Relaxed structures: ScTiNO2

In ScTiNO2, every Ti atom was replaced by Ge or Zr. Each began in the structure of ScTiNO2, and the atoms and the lattice relaxed within its symmetry.

ScTiNO2 (Imma), unstable to distortion according to a learned potential, relaxed in PBEsol (VASP):
{"group": "Imma", "cell": {"a": 5.304, "b": 7.606, "c": 5.231}, "sites": [["N", "4e", 0, 0.25, 0.6344], ["O", "8g", 0.25, 0.077, 0.25], ["Sc", "4e", 0, 0.25, 0.0306], ["Ti", "4b", 0, 0, 0.5]]}

ScTiNO2 (Imma), unstable to distortion according to a learned potential, relaxed in r2SCAN (VASP):
{"group": "Imma", "cell": {"a": 5.335, "b": 7.651, "c": 5.252}, "sites": [["N", "4e", 0, 0.25, 0.6332], ["O", "8g", 0.25, 0.076, 0.25], ["Sc", "4e", 0, 0.25, 0.0286], ["Ti", "4b", 0, 0, 0.5]]}

ScTiNO2 (Imma), unstable to distortion according to a learned potential, relaxed in SCAN (VASP):
{"group": "Imma", "cell": {"a": 5.329, "b": 7.643, "c": 5.25}, "sites": [["N", "4e", 0, 0.25, 0.6336], ["O", "8g", 0.25, 0.0765, 0.25], ["Sc", "4e", 0, 0.25, 0.0294], ["Ti", "4b", 0, 0, 0.5]]}

ScGeNO2 (Imma), unstable to distortion according to a learned potential, relaxed in PBEsol (VASP):
{"group": "Imma", "cell": {"a": 5.196, "b": 7.36, "c": 5.246}, "sites": [["Ge", "4b", 0, 0, 0.5], ["N", "4e", 0, 0.25, 0.3798], ["O", "8g", 0.25, 0.0702, 0.75], ["Sc", "4e", 0, 0.25, 0.9812]]}

ScZrNO2 (Imma), unstable to distortion according to a learned potential, relaxed in PBEsol (VASP):
{"group": "Imma", "cell": {"a": 5.624, "b": 8.082, "c": 5.381}, "sites": [["N", "4e", 0, 0.25, 0.3392], ["O", "8g", 0.25, 0.0905, 0.75], ["Sc", "4e", 0, 0.25, 0.9628], ["Zr", "4b", 0, 0, 0.5]]}

ScZrNO2 (Imma), unstable to distortion according to a learned potential, relaxed in r2SCAN (VASP):
{"group": "Imma", "cell": {"a": 5.673, "b": 8.129, "c": 5.397}, "sites": [["N", "4e", 0, 0.25, 0.3394], ["O", "8g", 0.25, 0.0894, 0.75], ["Sc", "4e", 0, 0.25, 0.9644], ["Zr", "4b", 0, 0, 0.5]]}

ScZrNO2 (Imma), unstable to distortion according to a learned potential, relaxed in SCAN (VASP):
{"group": "Imma", "cell": {"a": 5.662, "b": 8.117, "c": 5.391}, "sites": [["N", "4e", 0, 0.25, 0.3396], ["O", "8g", 0.25, 0.0896, 0.75], ["Sc", "4e", 0, 0.25, 0.964], ["Zr", "4b", 0, 0, 0.5]]}

ScGeNO2 (Imma), held on the lattice of ScTiNO2, relaxed in HSE06 (VASP):
{"group": "Imma", "cell": {"a": 5.311, "b": 7.613, "c": 5.233}, "sites": [["Ge", "4b", 0, 0, 0.5], ["N", "4e", 0, 0.25, 0.6201], ["O", "8g", 0.25, 0.0695, 0.25], ["Sc", "4e", 0, 0.25, 0.0198]]}

ScGeNO2 (Imma), held on the lattice of ScTiNO2, relaxed in PBEsol (VASP):
{"group": "Imma", "cell": {"a": 5.304, "b": 7.606, "c": 5.231}, "sites": [["Ge", "4b", 0, 0, 0.5], ["N", "4e", 0, 0.25, 0.6218], ["O", "8g", 0.25, 0.0715, 0.25], ["Sc", "4e", 0, 0.25, 0.0224]]}

ScGeNO2 (Imma), held on the lattice of ScTiNO2, relaxed in r2SCAN (VASP):
{"group": "Imma", "cell": {"a": 5.336, "b": 7.651, "c": 5.252}, "sites": [["Ge", "4b", 0, 0, 0.5], ["N", "4e", 0, 0.25, 0.6201], ["O", "8g", 0.25, 0.0694, 0.25], ["Sc", "4e", 0, 0.25, 0.0203]]}
